Computed properties of Ca3Ti2SnO9 (Amm2)

This crystal was built from Pb3Ti2SnO9 (Pm; itself made from PbTiO3 by substitution) by replacing Pb by Ca.

VASP relaxed the cell in PBE, with PBE PAW potentials (O, Ca_sv, Ti_sv, Sn_d), a 520 eV cutoff, Gaussian smearing of 0.02 eV. That geometry also served for the hybrid PBE0 (VASP). A copy was also relaxed with the machine-learned potential MACE-MPA-0.

Computing times, on virtual CPUs of a shared server
Method | k-points | One run
PBE (VASP) | 4×6×3 | 5.2 min on 2 CPUs
LAK (VASP) | 4×6×3 | 8.9 min on 2 CPUs
PBE0 (VASP) | 2×3×2 | 14 min on 4 CPUs
MACE-MPA-0 | n/a | under 1 s on 1 CPU
One run is the wall time to compute the 15-atom cell from scratch, at fixed geometry with those k-points, plus any analysis of its bands, orbitals and charges, which differs between methods.

An atom moved by 0.9 Å as the cell relaxed, so its bonds may not be those that it was built with. The cell's proportions changed by 47% as it relaxed. The PBE0 k-mesh misses a band edge, which was reached by a step of 0.18 eV along the PBE bands.

Method | Band gap (eV) | Formation energy (eV/atom) | Volume per atom (Å³) | Bulk modulus (GPa)
PBE | 2.50 | −2.798 | 15.30 | n/a
PBE0 | 4.79 | n/a | n/a | n/a
MACE-MPA-0 | n/a | −2.937 | 15.36 | 96

In PBE the gap is indirect; the valence edge is mainly O p. Local-orbital AM05 in the program SIESTA has no result, as its relaxation didn't settle in 14 steps.

At 0 K, MACE-MPA-0 finds no imaginary vibration in a supercell of 30 atoms.

The crystal is orthorhombic (Amm2). Its primitive cell in POSCAR format:
Ca3Ti2SnO9
1.0
0 -7.9491 0.1704
3.6521 0 0
0 1.0134 7.8861
O Ti Sn Ca
9 2 1 3
Direct
0.874 0 0.72
0.657 0.5 0.8467
0.5966 0.5 0.4426
0.1863 0 0.362
0.0007 0.5 0.503
0.9434 0.5 0.1301
0.516 0 0.0323
0.3157 0.5 0.1617
0.2841 0.5 0.7894
0.1139 0.5 0.2888
0.4428 0.5 0.9599
0.7797 0.5 0.6257
0.7989 0 0.9936
0.1476 0 0.6449
0.4628 0 0.3089